Relaxed structures from a DFT study of interstitial C in BN (P63/mmc)

They can include metastable forms and reference structures, such as a clean host or a free molecule. Learned potentials proposed many of the starting structures, and made any amorphous part.

A periodic cell (B48CN48, charge -1, atomic moments summing to 0.7 μB), relaxed in r2SCAN+rVV10:
97
Lattice="3.7508 -6.4965 6.5286 -7.5016 0 6.5286 -5.001 -8.662 0" pbc="T T T"
B -3.764 -9.404 1.64
N -6.27 -7.95 1.636
N -3.77 -7.953 1.644
B -5.018 -7.232 1.64
B -2.522 -7.23 1.627
N -5.022 -5.787 1.645
N -2.532 -5.785 1.624
B -3.777 -5.06 1.631
B -1.281 -5.066 1.602
N -3.774 -3.616 1.624
N -1.275 -3.623 1.605
B -2.521 -2.899 1.617
B -0.017 -2.906 1.607
N -2.52 -1.456 1.617
N -0.023 -1.458 1.633
B -1.268 -0.733 1.629
B -7.533 -10.089 4.843
N -5.033 -7.199 4.85
B -5.032 -5.753 4.832
B -2.533 -5.753 4.837
N -6.283 -5.03 4.846
N -3.783 -5.036 4.792
N -1.281 -5.031 4.85
B -6.28 -3.585 4.844
B -3.781 -3.59 4.816
B -1.283 -3.586 4.847
N -5.033 -2.865 4.802
N -2.53 -2.866 4.794
B -3.778 -12.248 4.942
N -5.03 -11.529 4.888
B -5.033 -10.086 4.885
N -8.783 -9.364 4.859
N -6.282 -9.362 4.859
N -3.782 -9.364 4.904
N -1.281 -9.363 4.934
B -8.787 -7.92 4.889
B -6.284 -7.92 4.863
B -3.783 -7.922 4.87
B -1.282 -7.921 4.889
N -7.535 -7.197 4.874
N -2.533 -7.199 4.86
N -0.031 -7.197 4.889
B -7.533 -5.753 4.879
B -0.031 -5.752 4.884
N 1.22 -5.032 4.926
B -5.033 -1.425 4.858
N -2.534 -11.526 5.022
B -2.532 -10.089 4.95
N -3.754 -3.595 7.441
B -3.769 -13.722 8.148
N -6.249 -12.285 8.125
B -5.027 -11.563 8.139
B -6.28 -9.395 8.141
B -3.775 -9.387 8.146
N -8.778 -7.948 8.141
N -6.277 -7.946 8.119
N -3.771 -7.941 8.128
N -1.269 -7.946 8.137
B -7.527 -7.23 8.122
B -5.029 -7.221 8.106
B -2.521 -7.211 8.124
B -0.018 -7.226 8.137
N -7.54 -5.789 8.107
N -5.043 -5.789 8.072
N -2.52 -5.776 8.1
N -0.014 -5.787 8.129
B -6.287 -5.071 8.092
B -1.264 -5.051 8.117
B -3.793 -5.025 8.124
N -6.291 -3.637 8.104
N -3.763 -12.28 8.151
B -7.557 -11.578 8.224
B -2.52 -11.557 8.159
N -10.023 -10.117 8.167
N -7.518 -10.09 8.158
N -5.016 -10.111 8.15
N -2.521 -10.111 8.157
B -8.767 -9.395 8.163
B -1.273 -9.389 8.152
B -5.002 -2.935 8.158
C -8.735 -12.263 9.002
N -5.032 -11.528 11.444
B -5.032 -10.085 11.434
N -3.782 -9.362 11.405
B -6.282 -7.919 11.431
B -3.781 -7.918 11.427
N -5.032 -7.197 11.444
N -2.531 -7.198 11.429
B -7.537 -14.415 11.486
N -6.284 -13.693 11.463
B -8.781 -12.25 11.52
B -6.287 -12.247 11.489
B -7.532 -10.087 11.489
N -6.281 -9.362 11.452
B -5.028 -5.751 11.482
N -8.782 -13.698 11.562
N -7.528 -11.524 11.569

A periodic cell (B48CN48, charge -1, atomic moments summing to 0.6 μB), relaxed in r2SCAN+rVV10:
97
Lattice="3.7508 -6.4965 6.5286 -7.5016 0 6.5286 -5.001 -8.662 0" pbc="T T T"
B -1.248 -5.073 1.632
N -1.247 -3.629 1.639
B -2.498 -2.906 1.645
B 0.005 -2.906 1.628
N -2.499 -1.464 1.644
B -3.747 -9.401 1.657
N -6.251 -7.961 1.703
N -3.747 -7.961 1.706
B -4.999 -7.239 1.684
B -2.5 -7.24 1.662
N -4.999 -5.792 1.709
N -2.499 -5.795 1.662
B -3.75 -5.073 1.675
N -3.749 -3.628 1.655
N 0.003 -1.463 1.655
B -1.247 -0.739 1.662
B -3.739 -12.312 4.897
N -4.986 -11.578 4.881
N -2.483 -11.587 4.913
B -2.476 -10.15 4.882
B -7.481 -10.136 4.885
B -4.979 -10.139 4.877
N -8.724 -9.416 4.9
N -6.226 -9.414 4.884
N -3.726 -9.42 4.871
N -1.225 -9.424 4.883
B -8.726 -7.967 4.913
B -6.224 -7.972 4.887
B -3.723 -7.977 4.867
B -1.22 -7.978 4.872
N -4.972 -7.252 4.877
N -2.474 -7.256 4.864
N 0.023 -7.256 4.885
N -7.467 -7.248 4.907
B -7.47 -5.806 4.909
B -4.973 -5.809 4.88
B -2.476 -5.81 4.868
B 0.026 -5.805 4.884
N -6.22 -5.086 4.895
N -3.725 -5.087 4.864
N -1.233 -5.085 4.872
N 1.248 -5.076 4.892
B -6.224 -3.641 4.917
B -3.728 -3.642 4.882
B -1.231 -3.643 4.875
N -4.974 -2.922 4.906
N -2.479 -2.919 4.875
B -4.985 -1.471 4.92
N -5.004 -5.797 7.995
N -2.492 -5.797 7.987
N -3.748 -3.625 8.037
N -6.25 -12.291 8.108
B -7.502 -11.57 8.096
B -5 -11.57 8.148
N -7.499 -10.125 8.131
N -4.999 -10.124 8.146
B -8.75 -9.404 8.149
B -6.25 -9.402 8.135
B -3.748 -9.399 8.142
N -6.25 -7.96 8.113
N -3.749 -7.957 8.094
N -1.247 -7.96 8.12
B -7.5 -7.238 8.134
B -5 -7.233 8.071
B -2.497 -7.233 8.069
B 0.003 -7.236 8.14
N -7.501 -5.794 8.124
N 0.003 -5.794 8.13
B -6.246 -5.075 8.084
B -3.747 -5.076 8.055
B -1.25 -5.075 8.078
N -6.248 -3.63 8.118
B -4.995 -2.909 8.107
B -3.746 -13.736 8.177
N -3.749 -12.29 8.178
B -2.497 -11.569 8.198
N -9.999 -10.126 8.153
N -2.499 -10.124 8.171
B -1.248 -9.401 8.161
N -8.75 -7.96 8.164
C -3.724 -5.202 10.533
B -7.497 -14.435 11.373
B -7.473 -10.149 11.433
N -6.225 -9.425 11.449
B -6.215 -7.973 11.448
B -4.95 -5.779 11.362
N -6.197 -13.735 11.453
B -8.725 -12.325 11.526
B -6.212 -12.308 11.458
N -7.467 -11.587 11.464
N -4.965 -11.579 11.454
B -4.971 -10.138 11.46
N -3.721 -9.42 11.474
B -3.724 -7.971 11.479
N -4.98 -7.268 11.482
N -2.47 -7.261 11.482
N -8.732 -13.745 12.104

A periodic cell (B48CN48, charge +2), relaxed in HSE06:
97
Lattice="3.7508 -6.4965 6.5286 -7.5016 0 6.5286 -5.001 -8.662 0" pbc="T T T"
N -0.002 -1.52 1.343
B -1.249 -0.824 1.322
N -6.204 -8.036 1.532
N -1.27 -3.64 1.541
B -2.502 -2.893 1.469
N -3.793 -8.057 1.562
N -3.757 -3.563 1.581
B -2.535 -7.231 1.694
B -1.285 -5.075 1.659
N -2.567 -5.788 1.797
B -3.747 -4.941 1.919
C -5.001 -7.649 1.955
N -5.005 -5.428 2.46
B -5.006 -6.683 3.092
N -5.001 -7.134 4.547
B -3.75 -12.28 4.847
N -5.001 -11.549 4.848
B -4.999 -10.115 4.81
B -2.492 -10.122 4.843
N -6.247 -9.375 4.801
N -3.751 -9.377 4.794
B -6.302 -7.959 4.781
B -3.7 -7.961 4.779
N 1.249 -5.061 4.85
N -2.501 -11.559 4.852
B -7.507 -10.109 4.873
N -8.751 -9.391 4.867
N -1.252 -9.394 4.85
B -8.767 -7.953 4.88
B -1.235 -7.956 4.867
N -7.502 -7.222 4.883
N -2.499 -7.222 4.876
N 0.002 -7.229 4.854
B 0.004 -5.785 4.867
N -1.248 -5.057 4.92
B -1.248 -3.611 4.906
N -2.496 -2.884 4.932
B -5.004 -1.451 4.892
B -7.516 -5.772 4.975
B -2.488 -5.77 4.973
B -6.258 -3.596 5.01
B -3.745 -3.592 5.024
N -5 -2.891 4.974
B -5 -5.687 5.058
N -6.262 -5.048 5.095
N -3.739 -5.044 5.099
B -11.245 -9.508 7.896
N 1.245 -7.953 7.903
N -9.99 -10.146 7.988
B 0.015 -7.194 8.011
B -7.508 -2.953 8.004
B -7.489 -11.543 8.145
N -7.503 -10.099 8.126
N -2.507 -10.031 8.143
B -8.757 -9.393 8.083
B -6.253 -9.376 8.14
B -3.763 -9.336 8.109
B -1.25 -9.322 8.103
N -8.795 -7.943 8.139
N -6.267 -7.933 8.127
N -3.758 -7.902 8.08
N -1.241 -7.892 8.05
B -5.015 -7.201 8.138
B -2.499 -7.184 8.094
N -5.003 -5.767 8.15
N -2.479 -5.75 8.135
N 0.048 -5.748 8.102
B -6.265 -5.072 8.149
B -1.225 -5.028 8.142
N -6.253 -3.638 8.093
N -3.737 -3.611 8.142
B -4.994 -2.924 8.073
B -3.714 -13.697 8.194
N -6.222 -12.251 8.169
B -4.975 -11.531 8.206
N -4.994 -10.089 8.152
B -7.524 -7.222 8.159
N -7.533 -5.785 8.172
B -3.74 -5.047 8.151
N -3.69 -12.255 8.32
B -2.512 -11.414 8.458
B -7.509 -14.449 11.381
N -8.755 -13.726 11.379
N -6.255 -13.73 11.414
B -8.752 -12.284 11.381
B -6.257 -12.287 11.418
N -7.502 -11.564 11.4
B -7.501 -10.122 11.388
B -5.003 -10.115 11.428
N -6.253 -9.4 11.386
N -3.752 -9.392 11.434
B -6.251 -7.957 11.371
B -3.755 -7.95 11.384
N -5.004 -7.231 11.364
N -2.502 -7.231 11.387
B -5.003 -5.786 11.361
N -5.005 -11.561 11.458

A periodic cell (B48CN48, charge +1, net moment 1 μB), relaxed in HSE06:
97
Lattice="3.7508 -6.4965 6.5286 -7.5016 0 6.5286 -5.001 -8.662 0" pbc="T T T"
B -1.246 -5.05 1.641
B -3.751 -9.384 1.675
N -6.256 -7.954 1.714
N -3.739 -7.947 1.683
B -4.995 -7.243 1.725
B -2.488 -7.215 1.659
N -2.495 -5.773 1.66
B -3.748 -5.06 1.718
N -3.755 -3.614 1.692
N -1.253 -3.607 1.663
B -2.506 -2.89 1.66
B -0.007 -2.879 1.678
N -2.52 -1.448 1.655
N -0.006 -1.439 1.693
B -1.264 -0.729 1.681
N -4.983 -5.81 1.789
N -5.036 -7.203 4.739
N -2.514 -7.198 4.71
B -1.263 -7.928 4.824
B -3.775 -7.843 4.766
B -5.033 -5.753 4.798
B -2.519 -5.747 4.775
N -3.775 -5.046 4.818
B -7.541 -10.108 4.93
N -8.782 -9.389 4.934
N -6.281 -9.378 4.929
N -1.269 -9.376 4.913
B -8.782 -7.947 4.942
B -6.289 -7.931 4.86
N -7.53 -7.221 4.912
N -0.022 -7.212 4.862
B -7.529 -5.775 4.918
B -0.02 -5.766 4.883
N -6.279 -5.05 4.891
N -1.268 -5.039 4.859
N 1.228 -5.04 4.947
B -6.282 -3.605 4.919
B -3.778 -3.604 4.894
B -1.279 -3.601 4.925
N -5.027 -2.891 4.926
N -2.524 -2.884 4.927
B -5.033 -1.45 4.94
B -3.774 -12.266 4.998
N -5.022 -11.527 5.004
N -2.526 -11.529 5.022
B -5.074 -10.107 5.034
B -2.475 -10.107 5.032
N -3.774 -9.291 5.244
C -3.752 -8.959 6.696
N -3.753 -7.707 7.326
B -2.488 -7.158 7.834
B -5.021 -7.147 7.819
B -3.753 -9.795 7.928
N -1.293 -7.957 8.017
N -6.217 -7.942 8.008
B -7.483 -7.215 8.108
B -0.027 -7.235 8.142
N -7.493 -5.77 8.137
N -2.511 -5.758 8.124
N -5.009 -5.742 8.085
B -3.757 -5.026 8.14
N -10 -10.096 8.228
B -8.745 -9.376 8.209
B -6.235 -9.392 8.214
B -1.265 -9.408 8.197
N -8.736 -7.935 8.168
N -0.017 -5.794 8.225
B -6.257 -5.029 8.162
N -6.257 -3.591 8.219
N -3.756 -3.593 8.239
B -5.004 -2.874 8.226
B -3.761 -13.743 8.296
B -7.506 -11.542 8.305
N -7.495 -10.096 8.262
B -1.261 -5.065 8.266
N -6.277 -12.297 8.384
N -3.756 -12.311 8.418
B -2.477 -11.617 8.434
N -5.036 -10.175 8.423
N -2.468 -10.183 8.413
B -5.028 -11.61 8.465
B -6.272 -7.941 11.441
B -7.529 -14.442 11.487
N -8.779 -13.712 11.494
N -6.278 -13.722 11.493
B -8.77 -12.273 11.512
B -6.276 -12.28 11.496
N -5.028 -11.556 11.485
N -7.527 -11.55 11.502
B -7.513 -10.11 11.465
B -5.024 -10.111 11.473
N -6.274 -9.384 11.46
N -3.779 -9.385 11.481
B -3.777 -7.944 11.476
N -5.027 -7.218 11.459
N -2.528 -7.222 11.474
B -5.024 -5.776 11.476

A periodic cell (B48CN48), relaxed in HSE06:
97
Lattice="3.7508 -6.4965 6.5286 -7.5016 0 6.5286 -5.001 -8.662 0" pbc="T T T"
C -4.246 -7.67 0.247
B -5.112 -7.18 1.409
N -3.703 -7.971 1.543
B -3.745 -9.466 1.675
N -6.314 -7.954 1.718
B -2.429 -7.197 1.679
N -2.514 -5.778 1.674
N -5.029 -5.74 1.68
B -3.783 -5.044 1.688
B -1.26 -5.046 1.668
N -3.77 -3.606 1.71
N -1.268 -3.608 1.677
B -2.523 -2.886 1.705
B -0.018 -2.895 1.665
N -2.526 -1.448 1.722
N -0.015 -1.443 1.675
B -1.289 -0.716 1.708
B -3.754 -12.267 4.793
N -2.508 -11.538 4.762
B -2.5 -10.103 4.846
N 1.241 -5.048 4.764
N -5.002 -11.544 4.871
B -5.004 -10.102 4.897
N -6.251 -9.38 4.933
N -3.751 -9.379 4.878
N -1.249 -9.382 4.878
B -6.25 -7.936 4.921
B -3.751 -7.936 4.909
B -1.244 -7.939 4.892
N -7.497 -7.214 4.927
N -4.998 -7.215 4.918
N -2.497 -7.219 4.894
N 0.004 -7.215 4.88
B -7.499 -5.772 4.908
B -4.997 -5.772 4.914
B -2.498 -5.774 4.91
B -0.001 -5.771 4.85
N -6.247 -5.052 4.912
N -3.745 -5.051 4.916
N -1.251 -5.048 4.893
B -6.249 -3.608 4.912
B -3.751 -3.606 4.93
B -1.25 -3.604 4.903
N -4.999 -2.885 4.934
N -2.5 -2.885 4.938
B -7.506 -10.101 4.958
N -8.752 -9.379 5.001
B -8.758 -7.929 4.969
B -5.01 -1.437 4.98
N -5.02 -5.775 8.146
B -3.793 -13.715 8.236
N -6.273 -12.272 8.177
N -3.777 -12.267 8.194
B -7.516 -11.555 8.172
B -5.022 -11.55 8.184
B -2.529 -11.533 8.214
N -10 -10.127 8.228
N -7.512 -10.108 8.184
N -5.019 -10.105 8.178
N -2.526 -10.094 8.22
B -8.749 -9.394 8.213
B -6.261 -9.384 8.179
B -3.773 -9.376 8.194
B -1.273 -9.38 8.227
N -8.735 -7.945 8.239
N -6.258 -7.94 8.177
N -3.768 -7.936 8.173
N -1.273 -7.941 8.215
B -7.489 -7.213 8.201
B -5.011 -7.215 8.162
B -2.519 -7.215 8.185
B -0.028 -7.218 8.237
N -7.517 -5.773 8.179
N -2.522 -5.777 8.155
N -0.034 -5.777 8.235
B -6.264 -5.055 8.162
B -3.766 -5.059 8.167
B -1.278 -5.054 8.194
N -6.269 -3.611 8.17
N -3.764 -3.615 8.158
B -5.008 -2.912 8.189
N -8.771 -13.699 11.129
B -8.762 -12.275 11.244
B -4.999 -5.757 11.244
B -6.246 -12.271 11.428
N -7.505 -11.55 11.382
N -4.996 -11.544 11.419
B -7.499 -10.109 11.411
B -4.997 -10.104 11.417
N -6.249 -9.382 11.432
N -3.748 -9.384 11.423
B -6.243 -7.936 11.412
B -3.746 -7.938 11.436
N -4.999 -7.208 11.384
N -6.237 -13.696 11.515
N -2.507 -7.231 11.53
B -7.557 -14.395 11.737

A periodic cell (B48CN48, charge -1, net moment 1 μB), relaxed in HSE06:
97
Lattice="3.7508 -6.4965 6.5286 -7.5016 0 6.5286 -5.001 -8.662 0" pbc="T T T"
C -4.263 -7.652 0.222
B -5.071 -7.189 1.41
B -3.752 -9.43 1.698
N -3.707 -7.975 1.675
B -2.47 -7.21 1.705
N -2.516 -5.774 1.706
B -1.269 -5.051 1.668
B -3.787 -5.05 1.729
N -3.77 -3.604 1.722
N -1.269 -3.609 1.674
B -2.523 -2.885 1.706
B -0.019 -2.889 1.664
N -2.524 -1.446 1.723
N -0.017 -1.448 1.699
B -1.28 -0.708 1.728
N -6.307 -7.949 1.757
N -5.031 -5.738 1.757
B -3.754 -12.266 4.818
N -2.509 -11.538 4.789
N 1.24 -5.046 4.787
N -5.004 -11.542 4.887
B -7.51 -10.097 4.937
B -5.004 -10.099 4.905
B -2.501 -10.103 4.863
N -6.252 -9.38 4.93
N -3.751 -9.378 4.897
N -1.249 -9.38 4.888
B -8.761 -7.925 4.921
B -6.251 -7.934 4.913
B -3.752 -7.935 4.917
B -1.245 -7.938 4.902
N -7.494 -7.212 4.907
N -4.998 -7.214 4.929
N -2.498 -7.217 4.91
N 0.003 -7.214 4.888
B -7.5 -5.771 4.898
B -4.999 -5.772 4.915
B -2.5 -5.772 4.918
B 0 -5.769 4.865
N -6.247 -5.052 4.913
N -3.747 -5.051 4.924
N -1.252 -5.048 4.905
B -6.25 -3.608 4.895
B -3.752 -3.606 4.92
B -1.252 -3.603 4.91
N -4.999 -2.891 4.903
N -2.5 -2.883 4.93
B -5.014 -1.437 4.918
N -8.752 -9.379 4.951
B -5.012 -7.216 8.149
N -5.021 -5.776 8.134
N -2.52 -5.777 8.149
B -6.268 -5.054 8.148
N -3.763 -3.617 8.142
N -6.27 -12.273 8.172
N -3.773 -12.269 8.22
B -7.515 -11.556 8.159
B -5.015 -11.553 8.189
N -10.004 -10.127 8.21
N -7.513 -10.11 8.165
N -5.019 -10.106 8.174
N -2.524 -10.092 8.233
B -8.757 -9.392 8.195
B -6.263 -9.386 8.164
B -3.769 -9.38 8.192
B -1.27 -9.379 8.233
N -8.744 -7.945 8.221
N -6.26 -7.941 8.156
N -3.769 -7.938 8.162
N -1.272 -7.938 8.204
B -7.501 -7.218 8.178
B -2.518 -7.216 8.18
B -0.023 -7.218 8.235
N -7.518 -5.776 8.166
N -0.031 -5.778 8.237
B -3.765 -5.061 8.158
B -1.273 -5.056 8.195
N -6.268 -3.611 8.159
B -5.009 -2.905 8.168
B -3.778 -13.722 8.261
B -2.518 -11.539 8.257
N -8.774 -13.697 11.146
B -8.76 -12.279 11.27
B -4.994 -5.757 11.266
B -6.245 -12.283 11.407
N -7.503 -11.549 11.377
N -4.996 -11.543 11.407
B -7.499 -10.112 11.412
B -4.996 -10.104 11.408
N -6.25 -9.381 11.425
N -3.749 -9.386 11.402
B -6.241 -7.934 11.409
B -3.735 -7.934 11.4
N -4.999 -7.211 11.37
N -2.498 -7.237 11.444
N -6.232 -13.702 11.453
B -7.549 -14.408 11.764

A periodic cell (B48CN48, charge -2), relaxed in HSE06:
97
Lattice="3.7508 -6.4965 6.5286 -7.5016 0 6.5286 -5.001 -8.662 0" pbc="T T T"
B -3.739 -9.372 1.64
N -3.738 -7.928 1.648
B -2.489 -7.206 1.648
N -2.491 -5.762 1.649
B -1.242 -5.036 1.647
N -3.745 -3.594 1.637
N -1.245 -3.595 1.614
B -2.494 -2.872 1.633
B 0.009 -2.876 1.644
N -2.493 -1.429 1.626
N 0.01 -1.43 1.623
B -1.241 -0.706 1.637
N -6.237 -7.93 1.652
B -4.992 -7.204 1.653
N -4.986 -5.762 1.661
B -3.743 -5.04 1.653
C -4.996 -11.512 4.447
B -4.996 -10.04 4.704
N 0.008 -7.274 4.838
B 0.009 -5.824 4.841
B -7.49 -10.125 4.941
B -2.501 -10.144 4.938
N -8.749 -9.394 4.922
N -6.261 -9.352 4.854
N -3.729 -9.365 4.861
N -1.244 -9.418 4.901
B -8.749 -7.953 4.905
B -1.244 -7.977 4.873
B -6.252 -7.929 4.891
B -3.734 -7.942 4.893
N -7.505 -7.217 4.907
N -4.992 -7.216 4.892
N -2.486 -7.241 4.894
B -7.497 -5.781 4.89
B -4.984 -5.777 4.911
B -2.475 -5.795 4.899
N -6.243 -5.061 4.903
N -3.738 -5.064 4.941
N -1.243 -5.123 4.857
N 1.263 -5.132 4.854
B -6.237 -3.622 4.9
N -4.991 -2.899 4.93
B -4.994 -1.458 4.92
B -3.818 -12.302 5.029
B -3.721 -3.612 4.984
B -1.172 -3.634 5.026
N -2.49 -11.572 5.055
N -2.497 -2.892 5.057
N -4.988 -11.905 5.996
B -4.992 -11.559 7.553
N -4.992 -10.074 7.922
B -6.224 -9.376 8.046
B -3.76 -9.375 8.049
B -3.737 -13.681 8.123
N -6.258 -12.262 8.069
N -3.726 -12.262 8.069
B -7.48 -11.547 8.116
B -2.504 -11.547 8.112
N -7.49 -10.091 8.092
N -2.494 -10.091 8.094
B -8.733 -9.376 8.144
B -1.252 -9.37 8.141
N -6.243 -7.922 8.137
N -3.745 -7.923 8.146
B 0.007 -7.192 8.148
N 0.009 -5.757 8.127
B -1.246 -5.019 8.13
N -9.992 -10.093 8.166
N -8.742 -7.928 8.16
N -1.243 -7.924 8.155
B -7.489 -7.205 8.162
B -4.993 -7.202 8.153
B -2.496 -7.201 8.169
N -7.495 -5.76 8.167
N -4.996 -5.759 8.178
N -2.497 -5.761 8.196
B -6.244 -5.036 8.177
B -3.743 -5.038 8.192
N -6.243 -3.595 8.15
N -3.747 -3.597 8.195
B -4.991 -2.877 8.178
B -7.507 -14.451 11.438
N -6.249 -13.733 11.436
B -6.25 -12.29 11.425
N -4.997 -11.567 11.421
B -7.499 -10.136 11.427
B -4.994 -10.131 11.402
N -6.243 -9.419 11.4
N -3.742 -9.409 11.406
B -6.244 -7.979 11.381
B -3.743 -7.967 11.408
N -4.99 -7.264 11.391
N -2.495 -7.237 11.428
B -5.01 -5.812 11.412
N -8.751 -13.741 11.462
B -8.766 -12.287 11.506
N -7.496 -11.575 11.452

A periodic cell (B48CN48, charge +4), relaxed in HSE06:
97
Lattice="3.7508 -6.4965 6.5286 -7.5016 0 6.5286 -5.001 -8.662 0" pbc="T T T"
B -1.251 -5.04 1.604
N -3.768 -3.608 1.645
N -1.265 -3.608 1.603
B -2.516 -2.883 1.624
B -0.016 -2.903 1.603
N -2.516 -1.439 1.647
B -3.767 -9.476 1.722
B -2.436 -7.169 1.716
N -2.514 -5.771 1.669
B -3.77 -5.036 1.7
N -0.016 -1.444 1.668
B -1.28 -0.725 1.698
N -6.261 -7.94 1.788
N -5.013 -5.777 1.787
B -5.081 -7.18 1.889
N -3.716 -7.967 2.168
B -3.275 -8.209 3.52
N -2.651 -7.268 4.648
N -3.772 -9.21 4.66
B -2.542 -5.685 4.745
B -3.777 -12.25 4.815
N -5.02 -11.503 4.761
B -5.087 -10.094 4.758
B -0.021 -5.742 4.809
N -1.288 -5.038 4.752
N 1.221 -5.022 4.835
B -1.283 -3.576 4.788
N -2.521 -2.861 4.834
N -2.531 -11.504 4.879
B -7.547 -10.088 4.888
B -2.449 -10.11 4.902
N -8.772 -9.361 4.93
N -6.275 -9.355 4.905
N -1.254 -9.368 4.948
B -1.21 -7.961 4.896
N -0.044 -7.194 4.866
N -3.775 -5.024 4.889
B -6.269 -3.571 4.94
B -3.777 -3.557 4.878
N -5.019 -2.859 4.912
B -5.029 -1.413 4.912
B -8.781 -7.923 4.959
N -7.513 -7.197 5.027
B -7.526 -5.746 5.014
N -6.263 -5.031 5.011
B -6.327 -7.945 5.06
C -3.871 -7.857 5.145
B -5.023 -5.684 5.05
N -4.991 -7.208 5.17
N -3.763 -7.941 8.012
N -6.267 -12.27 8.144
B -7.514 -11.557 8.144
N -5.016 -10.105 8.118
N -2.518 -10.107 8.133
B -6.26 -9.384 8.135
B -3.768 -9.388 8.107
B -1.27 -9.379 8.149
N -6.26 -7.938 8.111
N -1.264 -7.939 8.108
B -7.492 -7.208 8.142
B -5.012 -7.215 8.098
B -2.508 -7.213 8.091
N -7.515 -5.774 8.128
N -5.015 -5.776 8.095
N -2.514 -5.776 8.094
B -6.261 -5.054 8.12
B -3.76 -5.056 8.114
B -1.266 -5.049 8.139
N -6.266 -3.611 8.132
N -3.765 -3.614 8.133
B -5.009 -2.914 8.147
B -3.78 -13.706 8.221
N -3.766 -12.27 8.201
B -5.021 -11.549 8.159
B -2.53 -11.543 8.214
N -10.012 -10.113 8.217
N -7.515 -10.105 8.154
B -8.744 -9.396 8.183
N -8.758 -7.939 8.208
B -0.018 -7.21 8.157
N -0.014 -5.77 8.163
B -7.523 -14.413 11.45
N -8.776 -13.684 11.449
B -8.758 -12.252 11.45
N -3.764 -9.359 11.45
B -6.26 -7.924 11.435
B -3.771 -7.914 11.439
N -5.028 -7.192 11.428
B -5.02 -5.751 11.412
N -6.267 -13.696 11.49
B -6.259 -12.258 11.487
N -7.513 -11.532 11.489
N -5.012 -11.529 11.499
B -7.477 -10.106 11.491
B -5.005 -10.084 11.47
N -6.262 -9.362 11.469
N -2.523 -7.191 11.453

A periodic cell (B48CN48, charge +3, net moment 1 μB), relaxed in HSE06:
97
Lattice="3.7508 -6.4965 6.5286 -7.5016 0 6.5286 -5.001 -8.662 0" pbc="T T T"
B -1.25 -5.044 1.6
N -1.264 -3.609 1.602
B -2.514 -2.886 1.628
B -0.013 -2.902 1.597
N -2.513 -1.441 1.65
B -3.762 -9.461 1.702
B -2.446 -7.181 1.701
N -2.513 -5.774 1.658
B -3.767 -5.041 1.694
N -3.766 -3.611 1.653
N -0.013 -1.444 1.655
B -1.275 -0.724 1.689
N -6.262 -7.938 1.764
N -5.015 -5.777 1.768
B -5.069 -7.187 1.861
N -3.732 -7.958 2.123
B -3.334 -8.174 3.532
N -3.744 -9.255 4.644
N -2.598 -7.269 4.636
B -5.07 -10.087 4.738
B -2.54 -5.704 4.729
B -3.775 -12.247 4.823
N -5.019 -11.504 4.762
B -0.022 -5.746 4.818
N -1.287 -5.039 4.756
N 1.222 -5.023 4.845
B -1.28 -3.578 4.788
N -2.519 -2.862 4.829
N -2.527 -11.507 4.894
B -7.538 -10.085 4.874
B -2.459 -10.1 4.916
N -8.769 -9.361 4.919
N -6.268 -9.352 4.872
B -1.223 -7.958 4.909
N -0.039 -7.196 4.882
N -3.775 -5.032 4.863
B -6.271 -3.574 4.938
B -3.775 -3.567 4.869
N -5.017 -2.862 4.909
B -5.024 -1.416 4.912
N -1.251 -9.369 4.993
B -8.778 -7.92 4.95
B -6.311 -7.927 5.018
C -3.871 -7.857 5.001
N -7.52 -7.195 5.002
B -7.526 -5.746 4.998
B -5.031 -5.707 5.012
N -6.269 -5.028 4.992
N -5.029 -7.188 5.131
N -6.267 -12.271 8.144
B -7.514 -11.554 8.134
N -7.516 -10.105 8.135
N -5.016 -10.104 8.145
B -8.75 -9.393 8.139
B -6.262 -9.383 8.144
N -6.262 -7.939 8.134
N -3.764 -7.94 8.135
B -7.495 -7.212 8.129
B -5.011 -7.216 8.149
N -7.514 -5.774 8.13
N -5.014 -5.774 8.135
N -2.514 -5.776 8.133
B -6.26 -5.055 8.13
B -3.762 -5.056 8.137
N -6.264 -3.61 8.124
N -3.764 -3.612 8.123
B -5.009 -2.908 8.119
B -3.778 -13.706 8.216
N -3.768 -12.269 8.203
B -5.022 -11.547 8.167
B -2.529 -11.543 8.219
N -10.013 -10.111 8.153
N -2.517 -10.107 8.168
B -3.768 -9.382 8.166
B -1.269 -9.381 8.176
N -8.759 -7.94 8.156
N -1.263 -7.94 8.151
B -2.513 -7.216 8.157
B -0.017 -7.212 8.173
N -0.014 -5.771 8.172
B -1.267 -5.051 8.152
B -3.771 -7.913 11.447
N -5.028 -7.192 11.442
B -5.021 -5.751 11.423
B -7.523 -14.413 11.453
N -8.776 -13.684 11.458
N -6.27 -13.695 11.485
B -6.262 -12.255 11.491
B -8.761 -12.249 11.464
N -7.514 -11.531 11.502
N -5.016 -11.527 11.498
B -7.485 -10.101 11.518
B -5.007 -10.083 11.479
N -6.262 -9.362 11.487
N -3.765 -9.357 11.458
B -6.263 -7.923 11.451
N -2.52 -7.192 11.457
